Relaxed structures from a DFT study of interstitial Mg in HfO2 (Pca21)

They can include metastable forms and reference structures, such as a clean host or a free molecule. Learned potentials proposed many of the starting structures, and made any amorphous part.

A periodic cell (Hf32MgO64, charge +1, net moment 1 μB), relaxed in DD-RSH-CAM:
97
Lattice="10.4923 0 0 5.2462 -10.0601 0 5.2462 0 -10.1175" pbc="T T T"
Hf 10.673 -8.856 -10.11
Hf 18.555 -6.337 -10.079
Hf 13.363 -6.225 -10.107
Hf 15.904 -3.817 -10.087
Hf 13.324 -1.104 -10.115
Hf 11.202 -3.813 -9.95
Mg 8.556 -3.634 -9.993
O 9.593 -4.912 -8.999
O 17.559 -4.832 -9.04
O 14.519 -9.883 -8.855
O 19.773 -9.826 -8.849
O 14.715 -4.944 -8.835
O 6.654 -0.166 -8.844
O 11.9 -0.143 -8.844
O 12.068 -5.326 -8.725
O 8.554 -2.266 -8.471
O 16.546 -7.759 -8.425
O 11.212 -7.894 -8.323
O 13.877 -7.282 -8.321
O 8.612 -7.203 -8.304
O 13.851 -2.128 -8.342
O 5.925 -2.814 -8.24
O 11.253 -2.82 -8.159
Hf 12.913 -8.877 -7.551
Hf 18.198 -8.88 -7.568
Hf 10.381 -6.193 -7.597
Hf 5.046 -1.148 -7.566
Hf 10.309 -1.148 -7.578
Hf 15.524 -6.298 -7.483
Hf 13.017 -3.815 -7.547
Hf 7.665 -3.722 -7.362
O 6.423 -5.179 -6.385
O 9.061 -4.872 -6.365
O 9.043 -9.873 -6.299
O 14.311 -9.886 -6.322
O 11.681 -5.189 -6.296
O 14.304 -4.899 -6.297
O 6.432 -0.178 -6.299
O 11.664 -0.176 -6.318
O 9.644 -2.239 -5.911
O 12.365 -7.881 -5.795
O 17.583 -7.854 -5.828
O 9.751 -7.221 -5.788
O 14.969 -7.249 -5.771
O 4.471 -2.201 -5.813
O 7.071 -2.816 -5.672
O 12.384 -2.846 -5.726
Hf 8.034 -6.221 -5.076
Hf 10.63 -3.836 -5.099
Hf 10.621 -8.883 -5.022
Hf 15.899 -8.893 -5.015
Hf 13.228 -6.221 -5.036
Hf 5.34 -3.866 -5.039
Hf 13.279 -1.177 -5.013
Hf 8.019 -1.126 -5.015
O 9.287 -9.904 -3.765
O 14.516 -9.883 -3.795
O 6.613 -5.229 -3.834
O 11.844 -5.227 -3.817
O 9.249 -4.836 -3.833
O 14.47 -4.844 -3.796
O 6.645 -0.186 -3.769
O 11.898 -0.155 -3.785
O 11.199 -7.861 -3.273
O 8.568 -7.198 -3.295
O 13.827 -7.213 -3.272
O 5.92 -2.889 -3.272
O 11.17 -2.831 -3.311
O 8.61 -2.177 -3.306
O 5.947 -7.861 -3.245
O 3.333 -2.184 -3.241
Hf 7.709 -3.862 -2.603
Hf 12.87 -3.876 -2.623
Hf 12.923 -8.877 -2.541
Hf 7.699 -8.848 -2.534
Hf 5.047 -6.172 -2.504
Hf 10.306 -6.171 -2.539
Hf 5.092 -1.245 -2.464
Hf 10.318 -1.175 -2.514
O 9.093 -9.861 -1.273
O 14.327 -9.849 -1.276
O 6.521 -5.215 -1.259
O 11.592 -5.14 -1.294
O 3.626 -4.933 -1.326
O 9.054 -4.811 -1.267
O 1.21 -0.138 -1.271
O 6.437 -0.143 -1.253
O 7.21 -2.66 -0.959
O 12.388 -7.891 -0.775
O 9.786 -7.217 -0.779
O 1.914 -2.746 -0.802
O 7.187 -7.886 -0.714
O 4.547 -7.211 -0.749
O 9.819 -2.123 -0.715
O 4.547 -2.257 -0.643
Hf 10.664 -8.873 -0.008
Hf 2.757 -0.994 -0.03

A periodic cell (Hf32MgO64), relaxed in DD-RSH-CAM:
97
Lattice="10.4923 0 0 5.2462 -10.0601 0 5.2462 0 -10.1175" pbc="T T T"
Hf 10.668 -8.905 -10.102
Hf 15.909 -8.914 -10.092
Hf 13.345 -6.372 -10.056
Hf 18.618 -6.247 -10.105
Hf 10.672 -3.883 -10.076
Hf 16.54 -3.772 -9.957
Mg 13.855 -3.672 -9.991
Hf 8.08 -1.323 -9.984
O 12.336 -4.871 -9.039
O 14.874 -4.946 -9.005
O 14.542 -9.862 -8.817
O 19.767 -9.916 -8.827
O 9.512 -5.018 -8.834
O 6.644 -0.213 -8.818
O 11.911 -0.201 -8.813
O 17.33 -5.352 -8.741
O 11.321 -7.815 -8.391
O 13.795 -2.293 -8.442
O 16.475 -7.925 -8.311
O 8.648 -7.32 -8.313
O 13.879 -7.237 -8.277
O 11.15 -2.862 -8.214
O 5.937 -2.895 -8.061
O 8.592 -2.028 -8.086
Hf 12.977 -8.946 -7.558
Hf 15.661 -6.208 -7.598
Hf 7.78 -3.815 -7.585
Hf 18.176 -8.903 -7.533
Hf 10.297 -6.349 -7.467
Hf 5.075 -1.177 -7.544
Hf 10.34 -1.159 -7.507
Hf 12.927 -3.768 -7.369
O 11.706 -5.234 -6.392
O 14.338 -4.891 -6.367
O 9.089 -9.903 -6.295
O 6.467 -5.216 -6.297
O 9.085 -4.928 -6.31
O 6.451 -0.211 -6.293
O 11.718 -0.195 -6.254
O 14.332 -9.87 -6.249
O 4.436 -2.239 -5.852
O 7.142 -7.901 -5.783
O 12.365 -7.897 -5.81
O 15.038 -7.237 -5.76
O 9.747 -7.28 -5.745
O 7.178 -2.88 -5.662
O 12.352 -2.854 -5.681
O 9.783 -2.199 -5.731
Hf 13.314 -6.261 -5.083
Hf 5.418 -3.858 -5.094
Hf 10.601 -3.914 -5.063
Hf 10.683 -8.93 -4.99
Hf 15.892 -8.906 -4.976
Hf 8.002 -6.241 -5.031
Hf 8.083 -1.212 -4.974
Hf 13.29 -1.158 -4.995
O 9.3 -9.921 -3.767
O 6.613 -5.26 -3.814
O 11.872 -5.284 -3.844
O 9.237 -4.879 -3.799
O 14.511 -4.875 -3.841
O 6.679 -0.192 -3.755
O 14.578 -9.943 -3.72
O 11.935 -0.224 -3.728
O 8.594 -7.25 -3.254
O 13.83 -7.242 -3.29
O 5.926 -2.873 -3.267
O 11.157 -2.948 -3.334
O 3.387 -2.228 -3.31
O 5.98 -7.888 -3.245
O 11.21 -7.901 -3.222
O 8.597 -2.211 -3.179
Hf 7.632 -3.904 -2.612
Hf 12.944 -3.903 -2.635
Hf 7.705 -8.929 -2.476
Hf 12.972 -8.89 -2.507
Hf 5.072 -6.205 -2.538
Hf 10.3 -6.209 -2.499
Hf 5.06 -1.211 -2.479
Hf 10.416 -1.322 -2.406
O 6.349 -5.176 -1.294
O 11.777 -5.221 -1.26
O 8.876 -4.975 -1.328
O 3.803 -4.84 -1.28
O 9.082 -9.934 -1.237
O 14.335 -9.902 -1.238
O 12.294 -2.56 -1.167
O 6.458 -0.185 -1.241
O 1.162 -0.116 -1.232
O 4.549 -7.249 -0.775
O 7.177 -2.792 -0.77
O 7.158 -7.907 -0.736
O 12.44 -7.918 -0.698
O 9.81 -7.26 -0.744
O 4.56 -2.197 -0.667
O 9.803 -2.275 -0.586
Hf 8.011 -1.034 -0.004

A periodic cell (Hf32MgO64, charge -1, net moment 1 μB), relaxed in DD-RSH-CAM:
97
Lattice="10.4923 0 0 5.2462 -10.0601 0 5.2462 0 -10.1175" pbc="T T T"
Hf 10.713 -8.867 -10.083
Hf 15.987 -8.827 -10.051
Hf 15.976 -3.835 -10.085
Hf 13.348 -1.197 -10.092
O 11.953 -5.191 -8.886
O 9.368 -4.847 -8.9
O 14.507 -4.79 -8.854
O 19.809 -9.892 -8.797
O 14.567 -9.819 -8.805
O 17.319 -5.163 -8.847
O 6.684 -0.171 -8.842
O 11.93 -0.155 -8.82
O 8.579 -7.257 -8.398
O 11.168 -7.91 -8.284
O 13.673 -7.22 -8.326
O 5.975 -2.798 -8.32
O 11.205 -2.804 -8.338
O 13.822 -2.159 -8.289
O 8.603 -2.101 -8.338
O 16.494 -7.762 -8.189
Hf 18.275 -9.022 -7.555
Hf 10.329 -6.195 -7.601
Hf 15.221 -6.221 -7.577
Hf 12.893 -3.814 -7.586
Hf 10.326 -1.134 -7.573
Hf 12.871 -8.91 -7.506
Hf 7.697 -3.678 -7.523
Hf 5.103 -1.162 -7.505
Mg 7.353 -6.356 -7.263
O 8.719 -5.141 -6.466
O 6.121 -5.05 -6.518
O 14.342 -9.871 -6.28
O 11.501 -5.107 -6.313
O 14.073 -4.937 -6.317
O 6.5 -0.231 -6.298
O 11.711 -0.151 -6.308
O 9.054 -9.943 -6.248
O 9.729 -7.309 -5.993
O 7.157 -7.757 -5.912
O 9.721 -2.251 -5.87
O 14.943 -7.233 -5.757
O 12.39 -2.803 -5.769
O 4.524 -2.241 -5.797
O 12.322 -7.859 -5.698
O 7.166 -2.825 -5.739
Hf 15.976 -8.847 -5.051
Hf 13.229 -6.238 -4.962
Hf 5.434 -3.871 -5.032
Hf 10.688 -3.768 -4.97
Hf 13.331 -1.201 -4.962
Hf 8.033 -1.114 -5.011
Hf 10.526 -8.679 -4.77
Hf 8.323 -6.527 -4.615
O 14.602 -9.844 -3.767
O 6.695 -5.196 -3.843
O 11.937 -5.17 -3.758
O 14.563 -4.861 -3.808
O 9.322 -4.799 -3.805
O 11.95 -0.151 -3.79
O 9.366 -10.006 -3.682
O 6.737 -0.154 -3.719
O 6.079 -7.817 -3.326
O 11.29 -2.793 -3.252
O 8.67 -2.162 -3.256
O 13.868 -7.188 -3.197
O 6.04 -2.84 -3.248
O 3.427 -2.217 -3.225
O 11.255 -7.944 -2.955
Hf 5.166 -6.171 -2.565
Hf 7.766 -3.865 -2.562
Hf 7.835 -8.813 -2.504
Hf 13.006 -3.837 -2.495
Hf 5.199 -1.186 -2.451
Hf 10.395 -1.126 -2.494
Hf 13.03 -8.893 -2.445
O 8.358 -6.792 -2.433
Hf 10.351 -6.188 -2.433
O 6.51 -5.168 -1.29
O 3.935 -4.797 -1.302
O 1.301 -0.163 -1.274
O 14.412 -9.872 -1.22
O 9.201 -9.788 -1.207
O 11.819 -5.185 -1.24
O 9.212 -4.695 -1.242
O 6.554 -0.18 -1.194
O 4.622 -7.178 -0.762
O 1.968 -2.809 -0.724
O 7.208 -2.829 -0.747
O 4.577 -2.134 -0.69
O 9.859 -2.129 -0.685
O 7.183 -7.948 -0.6
O 12.508 -7.897 -0.632
O 9.933 -7.077 -0.477
Hf 8.063 -6.196 -0.137
Hf 13.374 -6.156 -0.069
Hf 5.467 -3.841 -0.001
Hf 2.842 -1.097 -0.005

A periodic cell (Hf32MgO64, charge -2), relaxed in DD-RSH-CAM:
97
Lattice="10.4923 0 0 5.2462 -10.0601 0 5.2462 0 -10.1175" pbc="T T T"
Hf 13.344 -6.191 -10.116
Hf 15.942 -3.828 -10.08
Hf 13.34 -1.246 -10.086
Hf 18.519 -6.175 -10.048
O 14.523 -9.903 -8.91
O 19.75 -9.916 -8.882
O 14.555 -4.859 -8.852
O 6.644 -0.192 -8.877
O 11.925 -5.246 -8.839
O 17.159 -5.189 -8.808
O 9.284 -4.832 -8.821
O 11.9 -0.227 -8.828
O 16.456 -7.875 -8.352
O 8.566 -7.184 -8.281
O 13.863 -7.193 -8.348
O 11.206 -2.89 -8.299
O 5.972 -2.848 -8.311
O 8.58 -2.179 -8.297
O 13.858 -2.226 -8.273
O 11.157 -7.921 -8.21
Hf 12.955 -8.872 -7.683
Hf 18.192 -8.892 -7.643
Hf 10.299 -6.213 -7.553
Hf 15.581 -6.223 -7.57
Hf 12.946 -3.882 -7.554
Hf 5.088 -1.175 -7.6
Hf 10.326 -1.186 -7.625
Hf 7.717 -3.847 -7.527
O 9.108 -9.871 -6.381
O 14.338 -9.875 -6.405
O 6.509 -0.205 -6.378
O 6.418 -5.21 -6.29
O 11.678 -5.202 -6.29
O 9.039 -4.872 -6.286
O 14.297 -4.866 -6.298
O 11.728 -0.208 -6.339
O 12.451 -7.879 -5.859
O 17.657 -7.893 -5.929
O 9.738 -7.21 -5.783
O 14.981 -7.228 -5.846
O 7.162 -2.832 -5.779
O 12.43 -2.826 -5.772
O 4.552 -2.161 -5.782
O 9.791 -2.168 -5.814
Hf 10.725 -8.875 -5.224
Hf 15.899 -8.902 -5.166
Hf 10.685 -3.803 -5.056
Hf 8.06 -1.137 -5.077
Hf 7.951 -6.283 -4.991
Hf 13.294 -6.236 -5
Hf 5.428 -3.851 -4.995
Hf 13.337 -1.127 -5.037
O 9.438 -9.872 -3.913
O 14.578 -9.896 -3.892
O 6.755 -5.071 -3.818
O 11.972 -5.102 -3.778
O 14.566 -4.887 -3.77
O 9.319 -4.8 -3.803
O 6.7 -0.148 -3.84
O 11.866 -0.108 -3.797
O 6.089 -7.546 -3.714
O 11.191 -7.642 -3.49
O 8.59 -2.163 -3.276
O 3.368 -2.135 -3.273
O 13.792 -7.249 -3.195
O 5.988 -2.818 -3.229
O 11.227 -2.814 -3.244
O 8.548 -7.186 -3.148
Hf 10.399 -5.962 -2.551
Mg 9.783 -8.528 -2.516
Hf 7.708 -3.826 -2.517
Hf 13.026 -3.791 -2.511
Hf 5.149 -1.114 -2.487
Hf 10.289 -1.126 -2.546
Hf 12.761 -8.922 -2.409
Hf 7.142 -8.722 -2.4
Hf 5.011 -6.37 -2.398
O 9.008 -9.894 -1.326
O 14.304 -9.924 -1.286
O 6.498 -5.307 -1.28
O 9.146 -4.816 -1.268
O 11.748 -5.19 -1.238
O 3.849 -4.84 -1.248
O 1.215 -0.299 -1.225
O 6.612 -0.502 -1.134
O 9.831 -7.239 -0.876
O 1.943 -2.879 -0.705
O 4.544 -2.208 -0.711
O 9.793 -2.208 -0.737
O 12.472 -7.923 -0.621
O 7.21 -2.999 -0.648
O 7.234 -7.937 -0.464
O 4.52 -7.09 -0.522
Hf 5.375 -8.871 -0.053
Hf 10.747 -8.986 -0.049
Hf 5.437 -3.9 0
Hf 2.796 -1.163 -0.02

A periodic cell (Hf32MgO64, charge +1, net moment 1 μB), relaxed in DD-RSH-CAM:
97
Lattice="10.4923 0 0 5.2462 -10.0601 0 5.2462 0 -10.1175" pbc="T T T"
Hf 10.647 -8.869 -10.079
Hf 18.558 -6.154 -10.106
Hf 10.659 -3.848 -10.102
Hf 8.051 -1.33 -10.072
Hf 13.352 -1.221 -10.099
Mg 13.793 -8.688 -9.986
Hf 16.439 -8.862 -9.939
O 14.831 -9.967 -8.994
O 12.305 -9.882 -9.033
O 19.952 -9.999 -8.83
O 11.888 -5.218 -8.835
O 17.132 -5.195 -8.836
O 14.506 -4.876 -8.847
O 9.268 -4.817 -8.839
O 12.057 -0.318 -8.717
O 13.788 -7.319 -8.463
O 6.04 -2.751 -8.415
O 8.592 -7.178 -8.334
O 11.199 -2.885 -8.315
O 13.865 -2.273 -8.313
O 8.598 -2.192 -8.293
O 11.158 -7.867 -8.232
O 16.482 -7.874 -8.145
Hf 10.28 -6.2 -7.557
Hf 15.541 -6.198 -7.568
Hf 7.692 -3.871 -7.56
Hf 10.368 -1.187 -7.586
Hf 18.252 -8.865 -7.535
Hf 12.901 -3.868 -7.544
Hf 5.019 -1.29 -7.474
Hf 12.895 -8.771 -7.354
O 14.292 -9.922 -6.358
O 6.411 -0.171 -6.377
O 9.045 -9.953 -6.29
O 6.405 -5.226 -6.31
O 11.665 -5.229 -6.291
O 9.03 -4.863 -6.29
O 14.297 -4.877 -6.313
O 11.666 -0.18 -6.289
O 14.877 -7.289 -5.9
O 9.703 -7.253 -5.805
O 12.351 -2.873 -5.787
O 7.077 -2.846 -5.818
O 4.463 -2.241 -5.76
O 9.736 -2.211 -5.777
O 7.125 -7.898 -5.715
O 12.304 -7.867 -5.663
Hf 15.863 -8.888 -5.091
Hf 8.019 -1.211 -5.068
Hf 10.571 -8.917 -5.032
Hf 8.02 -6.229 -5.005
Hf 13.251 -6.178 -5.006
Hf 5.392 -3.884 -5.005
Hf 10.608 -3.873 -5.013
Hf 13.214 -1.212 -5.029
O 9.21 -9.895 -3.787
O 14.48 -9.887 -3.825
O 6.639 -5.206 -3.777
O 11.877 -5.236 -3.76
O 9.272 -4.895 -3.758
O 14.503 -4.874 -3.785
O 6.598 -0.22 -3.825
O 11.83 -0.219 -3.808
O 5.91 -7.884 -3.3
O 11.152 -7.94 -3.263
O 13.842 -7.227 -3.295
O 11.187 -2.853 -3.264
O 3.321 -2.202 -3.264
O 8.554 -2.187 -3.286
O 8.566 -7.234 -3.231
O 5.934 -2.853 -3.235
Hf 7.611 -8.928 -2.615
Hf 12.941 -8.914 -2.596
Hf 10.325 -6.296 -2.456
Hf 5.06 -6.227 -2.506
Hf 12.911 -3.867 -2.533
Hf 7.687 -3.839 -2.526
Hf 5.034 -1.162 -2.494
Hf 10.293 -1.163 -2.53
O 8.859 -9.985 -1.318
O 14.285 -9.862 -1.258
O 6.446 -5.189 -1.262
O 9.081 -4.853 -1.264
O 3.823 -4.841 -1.267
O 1.086 -0.131 -1.286
O 11.67 -5.195 -1.245
O 6.508 -0.204 -1.248
O 12.443 -7.712 -0.95
O 7.151 -7.8 -0.792
O 12.376 -2.884 -0.765
O 9.774 -2.209 -0.771
O 4.561 -7.174 -0.706
O 7.173 -2.879 -0.705
O 4.535 -2.203 -0.74
O 9.781 -7.305 -0.633
Hf 7.991 -6.046 -0.021
Hf 10.65 -3.864 0.001

A periodic cell (Hf32MgO64), relaxed in DD-RSH-CAM:
97
Lattice="10.4923 0 0 5.2462 -10.0601 0 5.2462 0 -10.1175" pbc="T T T"
Mg 13.842 -8.519 -10.068
Hf 18.587 -6.149 -10.104
Hf 10.639 -3.789 -10.088
Hf 15.922 -3.847 -10.101
Hf 7.992 -1.203 -10.078
Hf 13.34 -1.167 -10.1
Hf 10.709 -8.871 -10.043
Hf 16.405 -8.843 -9.961
O 14.586 -9.875 -8.894
O 17.14 -5.242 -8.855
O 14.493 -4.826 -8.858
O 19.792 -9.899 -8.841
O 11.879 -5.188 -8.833
O 9.276 -4.822 -8.842
O 6.577 -0.374 -8.746
O 11.92 -0.328 -8.749
O 13.795 -7.257 -8.459
O 11.162 -7.909 -8.254
O 8.595 -7.179 -8.318
O 5.94 -2.93 -8.278
O 11.179 -2.879 -8.272
O 8.578 -2.199 -8.309
O 13.839 -2.204 -8.302
O 16.481 -7.888 -8.16
Hf 18.246 -8.896 -7.565
Hf 10.304 -6.199 -7.559
Hf 15.531 -6.194 -7.589
Hf 7.684 -3.873 -7.561
Hf 5.065 -1.219 -7.555
Hf 10.314 -1.175 -7.571
Hf 12.866 -8.944 -7.55
Hf 12.919 -3.83 -7.54
O 9.094 -9.92 -6.312
O 14.313 -9.907 -6.337
O 6.43 -5.234 -6.314
O 11.684 -5.211 -6.301
O 9.063 -4.862 -6.307
O 14.307 -4.869 -6.326
O 6.442 -0.2 -6.272
O 11.699 -0.188 -6.303
O 12.379 -7.876 -5.782
O 9.76 -7.221 -5.798
O 14.983 -7.227 -5.849
O 7.151 -2.872 -5.765
O 12.393 -2.863 -5.76
O 4.512 -2.215 -5.758
O 9.767 -2.191 -5.765
O 7.183 -7.913 -5.717
Hf 15.891 -8.881 -5.103
Hf 10.654 -8.882 -5.045
Hf 8.04 -6.213 -5.029
Hf 13.274 -6.211 -5.045
Hf 5.41 -3.867 -5.032
Hf 10.64 -3.862 -5.022
Hf 8.031 -1.186 -5.046
Hf 13.28 -1.191 -5.047
O 9.26 -9.871 -3.804
O 14.526 -9.873 -3.817
O 6.667 -5.199 -3.773
O 11.912 -5.215 -3.778
O 9.292 -4.862 -3.772
O 14.533 -4.853 -3.785
O 6.648 -0.185 -3.777
O 11.87 -0.208 -3.806
O 5.94 -7.87 -3.314
O 11.219 -7.883 -3.288
O 8.617 -7.214 -3.262
O 13.869 -7.21 -3.294
O 5.95 -2.823 -3.238
O 11.201 -2.847 -3.243
O 3.338 -2.166 -3.242
O 8.585 -2.152 -3.243
Hf 7.652 -8.888 -2.65
Hf 12.991 -8.892 -2.577
Hf 5.091 -6.212 -2.505
Hf 10.356 -6.243 -2.485
Hf 7.688 -3.808 -2.533
Hf 12.936 -3.849 -2.529
Hf 5.055 -1.138 -2.494
Hf 10.328 -1.148 -2.512
O 8.94 -9.885 -1.316
O 14.34 -9.86 -1.278
O 11.702 -5.167 -1.261
O 6.436 -5.122 -1.261
O 3.84 -4.815 -1.261
O 9.094 -4.798 -1.279
O 1.189 -0.123 -1.254
O 6.534 -0.176 -1.246
O 7.173 -7.694 -0.879
O 12.465 -7.719 -0.918
O 4.585 -7.176 -0.706
O 9.836 -7.211 -0.652
O 1.903 -2.846 -0.729
O 7.172 -2.846 -0.691
O 9.803 -2.162 -0.715
O 4.532 -2.13 -0.713
Hf 7.984 -5.961 -0.02

A periodic cell (Hf32MgO64, charge +1, net moment 1 μB), relaxed in HSE06:
97
Lattice="10.4923 0 0 5.2462 -10.0601 0 5.2462 0 -10.1175" pbc="T T T"
Hf 15.906 -8.88 -10.111
Hf 13.296 -6.357 -10.075
Hf 18.601 -6.247 -10.106
Hf 10.644 -3.838 -10.084
Hf 8.064 -1.119 -10.115
Mg 13.786 -3.651 -9.983
Hf 16.439 -3.834 -9.941
O 12.29 -4.862 -9.021
O 14.826 -4.93 -8.985
O 19.743 -9.891 -8.851
O 14.504 -9.834 -8.844
O 9.449 -4.957 -8.829
O 6.63 -0.178 -8.839
O 11.878 -0.201 -8.84
O 17.297 -5.36 -8.721
O 13.78 -2.274 -8.453
O 11.279 -7.79 -8.41
O 16.435 -7.926 -8.307
O 8.611 -7.295 -8.304
O 13.833 -7.213 -8.281
O 8.579 -2.141 -8.329
O 11.15 -2.845 -8.22
O 5.98 -2.856 -8.135
Hf 12.936 -8.906 -7.567
Hf 18.146 -8.902 -7.553
Hf 15.614 -6.22 -7.588
Hf 5.046 -1.166 -7.579
Hf 10.277 -1.167 -7.566
Hf 10.269 -6.315 -7.483
Hf 7.76 -3.841 -7.545
Hf 12.899 -3.742 -7.352
O 11.669 -5.214 -6.374
O 14.304 -4.886 -6.358
O 9.063 -9.895 -6.317
O 14.286 -9.883 -6.294
O 6.432 -5.223 -6.291
O 9.054 -4.913 -6.293
O 6.415 -0.211 -6.313
O 11.676 -0.214 -6.295
O 4.397 -2.249 -5.891
O 12.336 -7.888 -5.808
O 17.61 -7.916 -5.777
O 9.722 -7.261 -5.755
O 14.994 -7.235 -5.765
O 9.717 -2.212 -5.797
O 7.138 -2.879 -5.707
O 12.316 -2.848 -5.647
Hf 13.268 -6.24 -5.073
Hf 5.377 -3.861 -5.098
Hf 10.641 -8.918 -5.015
Hf 15.857 -8.91 -5.021
Hf 7.973 -6.24 -5.037
Hf 10.573 -3.891 -5.038
Hf 8.023 -1.197 -5.013
Hf 13.257 -1.144 -5.013
O 9.249 -9.893 -3.788
O 14.509 -9.914 -3.76
O 6.578 -5.261 -3.81
O 11.837 -5.263 -3.826
O 9.203 -4.855 -3.791
O 14.475 -4.846 -3.827
O 6.629 -0.189 -3.78
O 11.867 -0.221 -3.763
O 5.93 -7.893 -3.255
O 8.558 -7.224 -3.255
O 13.789 -7.206 -3.274
O 5.897 -2.864 -3.294
O 11.139 -2.923 -3.252
O 3.339 -2.189 -3.287
O 11.169 -7.891 -3.228
O 8.555 -2.194 -3.221
Hf 7.608 -3.9 -2.621
Hf 12.936 -3.886 -2.603
Hf 7.661 -8.901 -2.542
Hf 12.929 -8.871 -2.536
Hf 5.046 -6.191 -2.536
Hf 10.278 -6.189 -2.498
Hf 10.322 -1.264 -2.465
Hf 5.056 -1.196 -2.512
O 9.075 -9.857 -1.271
O 14.335 -9.87 -1.271
O 6.345 -5.175 -1.278
O 8.87 -4.946 -1.32
O 3.802 -4.817 -1.258
O 6.449 -0.163 -1.27
O 11.76 -5.244 -1.247
O 1.185 -0.176 -1.249
O 1.959 -2.687 -0.947
O 7.14 -7.924 -0.758
O 4.539 -7.228 -0.761
O 7.141 -2.761 -0.797
O 12.429 -7.916 -0.697
O 9.792 -7.221 -0.729
O 4.564 -2.134 -0.696
O 9.788 -2.265 -0.623
Hf 5.406 -8.897 -0.008
Hf 7.992 -1.008 -0.032

A periodic cell (Hf32MgO64, charge +1, net moment 1 μB), relaxed in DD-RSH-CAM:
97
Lattice="10.4923 0 0 5.2462 -10.0601 0 5.2462 0 -10.1175" pbc="T T T"
Hf 15.906 -8.878 -10.102
Hf 13.298 -6.36 -10.072
Hf 18.599 -6.251 -10.099
Hf 10.647 -3.839 -10.079
Hf 8.065 -1.124 -10.106
Mg 13.793 -3.658 -9.986
Hf 16.438 -3.832 -9.939
O 12.305 -4.852 -9.033
O 14.831 -4.937 -8.993
O 19.752 -9.906 -8.847
O 14.514 -9.847 -8.84
O 9.46 -4.969 -8.83
O 6.64 -0.165 -8.836
O 11.888 -0.188 -8.835
O 17.303 -5.349 -8.717
O 13.788 -2.289 -8.463
O 11.286 -7.78 -8.414
O 16.445 -7.915 -8.315
O 8.619 -7.304 -8.313
O 13.844 -7.223 -8.294
O 8.592 -2.147 -8.334
O 11.158 -2.837 -8.232
O 5.99 -2.844 -8.145
Hf 12.938 -8.901 -7.56
Hf 15.614 -6.217 -7.586
Hf 5.049 -1.168 -7.568
Hf 10.28 -1.17 -7.557
Hf 18.147 -8.899 -7.544
Hf 10.264 -6.32 -7.474
Hf 7.759 -3.835 -7.535
Hf 12.895 -3.741 -7.354
O 11.657 -5.201 -6.377
O 14.292 -4.893 -6.358
O 9.051 -9.907 -6.313
O 14.277 -9.893 -6.29
O 6.42 -5.21 -6.289
O 9.045 -4.923 -6.29
O 6.405 -0.196 -6.31
O 11.665 -0.199 -6.291
O 4.385 -2.258 -5.9
O 12.323 -7.875 -5.818
O 17.597 -7.902 -5.787
O 9.708 -7.271 -5.761
O 14.982 -7.242 -5.778
O 9.704 -2.222 -5.805
O 7.125 -2.868 -5.715
O 12.304 -2.837 -5.663
Hf 13.265 -6.241 -5.068
Hf 5.371 -3.857 -5.091
Hf 10.638 -8.914 -5.006
Hf 15.854 -8.904 -5.014
Hf 7.967 -6.241 -5.03
Hf 10.571 -3.886 -5.031
Hf 8.02 -1.2 -5.005
Hf 13.252 -1.148 -5.006
O 9.257 -9.905 -3.785
O 14.518 -9.925 -3.757
O 6.584 -5.248 -3.808
O 11.844 -5.249 -3.825
O 9.21 -4.865 -3.787
O 14.48 -4.856 -3.825
O 6.639 -0.177 -3.777
O 11.877 -0.207 -3.76
O 5.941 -7.883 -3.264
O 8.567 -7.232 -3.263
O 13.799 -7.217 -3.285
O 5.91 -2.855 -3.3
O 11.152 -2.911 -3.263
O 3.35 -2.197 -3.295
O 11.18 -7.883 -3.235
O 8.566 -2.204 -3.231
Hf 7.611 -3.898 -2.615
Hf 12.941 -3.884 -2.596
Hf 7.665 -8.898 -2.533
Hf 12.933 -8.87 -2.526
Hf 5.047 -6.192 -2.531
Hf 10.28 -6.192 -2.494
Hf 10.325 -1.266 -2.456
Hf 5.061 -1.197 -2.506
O 9.069 -9.871 -1.267
O 14.326 -9.883 -1.264
O 6.333 -5.161 -1.285
O 8.859 -4.954 -1.318
O 3.793 -4.832 -1.258
O 6.445 -0.159 -1.262
O 11.755 -5.234 -1.248
O 1.178 -0.165 -1.245
O 1.95 -2.682 -0.951
O 7.131 -7.914 -0.765
O 4.529 -7.238 -0.77
O 7.15 -2.77 -0.792
O 12.42 -7.909 -0.705
O 9.782 -7.232 -0.74
O 4.56 -2.144 -0.706
O 9.78 -2.276 -0.634
Hf 5.405 -8.894 0.001
Hf 7.99 -1.016 -0.021
